Relaxed structures: In4PAs3

A uniaxial stress strained In4PAs3 along [11-20]. Positive strain is tensile. Indices refer to the conventional cell of the ordered crystal (R3m). On the cubic axes of the simpler crystal in which P and As aren't told apart, [11-20] is of the type <110>. The atoms and the rest of the lattice relaxed, so that the only stress is the imposed one.

In4PAs3 (R3m), -2.4% uniaxial strain along [11-20], relaxed in r2SCAN (VASP):
{"group": "Cm", "cell": {"a": 7.483, "b": 4.181, "c": 14.244, "beta": 99.42}, "sites": [["As", "2a", 0.0016, 0, 0.0007], ["As", "2a", 0.2507, 0, 0.7476], ["As", "2a", 0.2525, 0.5, 0.2539], ["In", "2a", 0.0594, 0.5, 0.682], ["In", "2a", 0.0613, 0, 0.1886], ["In", "2a", 0.3104, 0, 0.9353], ["In", "2a", 0.3129, 0.5, 0.442], ["P", "2a", 0.0013, 0.5, 0.4999]]}

In4PAs3 (R3m), -2.4% uniaxial strain along [11-20], relaxed in PBEsol (VASP):
{"group": "Cm", "cell": {"a": 7.461, "b": 4.167, "c": 14.198, "beta": 99.42}, "sites": [["As", "2a", 0.0017, 0, 0.0008], ["As", "2a", 0.2507, 0, 0.7474], ["As", "2a", 0.2526, 0.5, 0.2541], ["In", "2a", 0.0593, 0.5, 0.6817], ["In", "2a", 0.0612, 0, 0.1886], ["In", "2a", 0.3103, 0, 0.9352], ["In", "2a", 0.3129, 0.5, 0.4423], ["P", "2a", 0.0013, 0.5, 0.4997]]}

In4PAs3 (R3m), -1.2% uniaxial strain along [11-20], relaxed in r2SCAN (VASP):
{"group": "Cm", "cell": {"a": 7.451, "b": 4.232, "c": 14.226, "beta": 99.72}, "sites": [["As", "2a", 0.0008, 0, 0.0005], ["As", "2a", 0.2499, 0, 0.7473], ["As", "2a", 0.2518, 0.5, 0.2537], ["In", "2a", 0.0602, 0.5, 0.6823], ["In", "2a", 0.0622, 0, 0.1888], ["In", "2a", 0.3111, 0, 0.9356], ["In", "2a", 0.3135, 0.5, 0.4422], ["P", "2a", 0.0005, 0.5, 0.4996]]}

In4PAs3 (R3m), -1.2% uniaxial strain along [11-20], relaxed in PBEsol (VASP):
{"group": "Cm", "cell": {"a": 7.429, "b": 4.218, "c": 14.178, "beta": 99.72}, "sites": [["As", "2a", 0.0009, 0, 0.0005], ["As", "2a", 0.2499, 0, 0.7472], ["As", "2a", 0.2519, 0.5, 0.2539], ["In", "2a", 0.06, 0.5, 0.682], ["In", "2a", 0.0621, 0, 0.1889], ["In", "2a", 0.311, 0, 0.9355], ["In", "2a", 0.3136, 0.5, 0.4425], ["P", "2a", 0.0005, 0.5, 0.4995]]}

In4PAs3 (R3m), +1.2% uniaxial strain along [11-20], relaxed in r2SCAN (VASP):
{"group": "Cm", "cell": {"a": 7.388, "b": 4.335, "c": 14.19, "beta": 100.34}, "sites": [["As", "2a", 0.2482, 0, 0.7468], ["As", "2a", 0.2505, 0.5, 0.2531], ["As", "2a", 0.4993, 0.5, 0], ["In", "2a", 0.0615, 0.5, 0.6828], ["In", "2a", 0.0639, 0, 0.1893], ["In", "2a", 0.3127, 0, 0.9361], ["In", "2a", 0.3148, 0.5, 0.4427], ["P", "2a", 0.4992, 0, 0.4992]]}

In4PAs3 (R3m), +1.2% uniaxial strain along [11-20], relaxed in PBEsol (VASP):
{"group": "Cm", "cell": {"a": 7.361, "b": 4.321, "c": 14.141, "beta": 100.35}, "sites": [["As", "2a", 0.248, 0, 0.7467], ["As", "2a", 0.2505, 0.5, 0.2533], ["As", "2a", 0.4993, 0.5, 0], ["In", "2a", 0.0614, 0.5, 0.6825], ["In", "2a", 0.064, 0, 0.1894], ["In", "2a", 0.3127, 0, 0.936], ["In", "2a", 0.315, 0.5, 0.443], ["P", "2a", 0.4991, 0, 0.499]]}

In4PAs3 (R3m), +2.4% uniaxial strain along [11-20], relaxed in r2SCAN (VASP):
{"group": "Cm", "cell": {"a": 7.355, "b": 4.387, "c": 14.173, "beta": 100.67}, "sites": [["As", "2a", 0.2474, 0, 0.7466], ["As", "2a", 0.2498, 0.5, 0.2528], ["As", "2a", 0.4986, 0.5, 0.9997], ["In", "2a", 0.0622, 0.5, 0.6831], ["In", "2a", 0.0647, 0, 0.1895], ["In", "2a", 0.3135, 0, 0.9364], ["In", "2a", 0.3153, 0.5, 0.4429], ["P", "2a", 0.4985, 0, 0.499]]}

In4PAs3 (R3m), +2.4% uniaxial strain along [11-20], relaxed in PBEsol (VASP):
{"group": "Cm", "cell": {"a": 7.328, "b": 4.372, "c": 14.123, "beta": 100.69}, "sites": [["As", "2a", 0.2472, 0, 0.7464], ["As", "2a", 0.2498, 0.5, 0.253], ["As", "2a", 0.4986, 0.5, 0.9997], ["In", "2a", 0.0621, 0.5, 0.6828], ["In", "2a", 0.0648, 0, 0.1897], ["In", "2a", 0.3135, 0, 0.9363], ["In", "2a", 0.3155, 0.5, 0.4432], ["P", "2a", 0.4984, 0, 0.4988]]}

In4PAs3 (R3m), +2.4% uniaxial strain along [11-20], other dimensions held, relaxed in r2SCAN (VASP):
{"group": "Cm", "cell": {"a": 7.42, "b": 4.387, "c": 14.208, "beta": 100.02}, "sites": [["As", "2a", 0.0014, 0, 0.0003], ["As", "2a", 0.2501, 0, 0.7472], ["As", "2a", 0.2526, 0.5, 0.2534], ["In", "2a", 0.1846, 0, 0.5573], ["In", "2a", 0.1867, 0.5, 0.0636], ["In", "2a", 0.4354, 0.5, 0.8105], ["In", "2a", 0.438, 0, 0.3169], ["P", "2a", 0.0012, 0.5, 0.5008]]}

In4PAs3 (R3m), +2.4% uniaxial strain along [11-20], other dimensions held, relaxed in PBEsol (VASP):
{"group": "Cm", "cell": {"a": 7.395, "b": 4.372, "c": 14.159, "beta": 100.03}, "sites": [["As", "2a", 0.0014, 0, 0.0003], ["As", "2a", 0.2501, 0, 0.747], ["As", "2a", 0.2529, 0.5, 0.2536], ["In", "2a", 0.1845, 0, 0.5569], ["In", "2a", 0.1865, 0.5, 0.0637], ["In", "2a", 0.4352, 0.5, 0.8104], ["In", "2a", 0.4381, 0, 0.3172], ["P", "2a", 0.0014, 0.5, 0.501]]}
